Relaxed structures: TiNbO4

Films of TiNbO4 with (010) faces were cut to different thicknesses. Each has the bulk's composition, and bare surfaces. Indices refer to the conventional cell of the ordered crystal (Cmmm). On the tetragonal axes of the simpler crystal in which Nb and Ti aren't told apart, (010) is of the type {110}. The in-plane lattice was held at the bulk's, and all atoms relaxed.

The (010) surface of TiNbO4 (Cmmm), 3.4 Å film, relaxed in PBE (VASP):
6
Lattice="6.6827 0 0 0 2.9871 0 0 0 15.7886" pbc="T T F"
O 3.341 1.494 6.619
O 1.246 0 7.894
Nb 3.341 0 7.894
O 5.437 0 7.894
Ti 0 1.494 7.894
O 3.341 1.494 9.169

The (010) surface of TiNbO4 (Cmmm), 6.8 Å film, relaxed in PBE (VASP):
12
Lattice="6.6827 0 0 0 2.9871 0 0 0 19.1994" pbc="T T F"
O 3.341 1.494 6.477
Nb 3.341 0 7.647
O 1.281 0 7.799
O 5.402 0 7.799
Ti 0 1.494 8.174
O 3.341 1.494 9.154
O 0 1.494 10.046
Ti 3.341 1.494 11.025
O 2.06 0 11.4
O 4.623 0 11.4
Nb 0 0 11.552
O 0 1.494 12.722

The (010) surface of TiNbO4 (Cmmm), 10.2 Å film, relaxed in PBE (VASP):
18
Lattice="6.6827 0 0 0 2.9871 0 0 0 22.6102" pbc="T T F"
O 3.341 1.494 6.599
O 1.277 0 7.734
O 5.406 0 7.734
Nb 3.341 0 7.788
Ti 0 1.494 8.007
O 3.341 1.494 9.231
O 0 1.494 9.846
Nb 0 0 11.305
O 2.018 0 11.305
O 4.665 0 11.305
Ti 3.341 1.494 11.305
O 0 1.494 12.765
O 3.341 1.494 13.38
Ti 0 1.494 14.603
Nb 3.341 0 14.822
O 1.277 0 14.877
O 5.406 0 14.877
O 3.341 1.494 16.011

The (010) surface of TiNbO4 (Cmmm), 13.6 Å film, relaxed in PBE (VASP):
24
Lattice="6.6827 0 0 0 2.9871 0 0 0 26.021" pbc="T T F"
O 3.341 1.494 6.528
O 1.274 0 7.738
Nb 3.341 0 7.722
O 5.409 0 7.738
Ti 0 1.494 8.07
O 3.341 1.494 9.152
O 0 1.494 9.897
O 2.011 0 11.24
O 4.671 0 11.24
Ti 3.341 1.494 11.209
Nb 0 0 11.399
O 0 1.494 12.815
O 3.341 1.494 13.206
Nb 3.341 0 14.622
O 1.33 0 14.781
O 5.353 0 14.781
Ti 0 1.494 14.812
O 3.341 1.494 16.124
O 0 1.494 16.869
Ti 3.341 1.494 17.951
Nb 0 0 18.299
O 2.068 0 18.283
O 4.615 0 18.283
O 0 1.494 19.493
